Sn2SeSO10 (C2)

Sn2SeSO10 was built from SnSO5 (C2/c) by replacing 50% of the S by Se in an ordered pattern.

Method
r2SCAN: meta-GGA DFT (VASP), gave the structure
HSE06: hybrid DFT (VASP), relaxed for itself
PBEsol: plane-wave DFT (VASP), relaxed for itself

Computing times, on virtual CPUs of a shared Intel Xeon server
Method | k-points | One run
r2SCAN (VASP) | 5×5×4 | 4.2 min on 2 CPUs
PBEsol (VASP) | 5×5×4 | 4.3 min on 1 CPU
r2SCAN0 (VASP) | 3×3×2 | 4.1 min on 8 CPUs
HSE06 (VASP) | 3×3×2 | 3.8 min on 16 CPUs
One run is the wall time to compute the 14-atom cell from scratch, at fixed geometry with those k-points, plus any analysis of its bands, orbitals and charges, which differs between methods. Semilocal runs correct the energies, forces and stresses of HSE06 (VASP) for a coarse k-mesh, and a single run's time leaves them out.

The formation energy's elemental references include the S8 molecule. The HSE06 k-mesh is coarse, which can put its gap about 0.05 eV off.

Structure
The crystal is monoclinic (C2). Its primitive cell in fractional coordinates:
a, b, c = 5.518, 5.518, 7.138 Å; α, β, γ = 105.55°, 105.55°, 101.5°
O 0.0858 0.9142 0.75
O 0.9141 0.0859 0.25
O 0.8871 0.3302 0.6304
O 0.143 0.6788 0.3641
O 0.6698 0.1129 0.8696
O 0.3212 0.857 0.1359
O 0.7377 0.6232 0.9239
O 0.2622 0.4015 0.1018
O 0.3768 0.2623 0.5761
O 0.5985 0.7378 0.3982
Se 0.6687 0.3313 0.75
S 0.3305 0.6695 0.25
Sn 0.998 0.9934 0.4966
Sn 0.0066 0.002 0.0034

Properties
Property | Method and value
Band gap (eV) | r2SCAN gives 2.95, HSE06 gives 4.27, PBEsol gives 2.26
Formation energy (eV/atom) | r2SCAN gives −1.314, HSE06 gives −1.235, PBEsol gives −1.259
Volume per atom (Å³) | r2SCAN gives 13.78, HSE06 gives 13.92, PBEsol gives 13.84
Mean static permittivity | PBEsol gives 9.1

In r2SCAN the gap is direct; the valence edge is mainly O p; the conduction edge is mainly O p, Sn s and O s. TASK in the program GPAW has no result, as it didn't converge within the allowed steps. TASK in the program GPAW has no result, as it didn't converge within the allowed steps.

Stability
At 0 K, PBEsol finds no imaginary vibration at the zone centre. Its r2SCAN energy of mixing from SnSO5 and SnSeO5 in the C2/c structure is +6 meV/atom.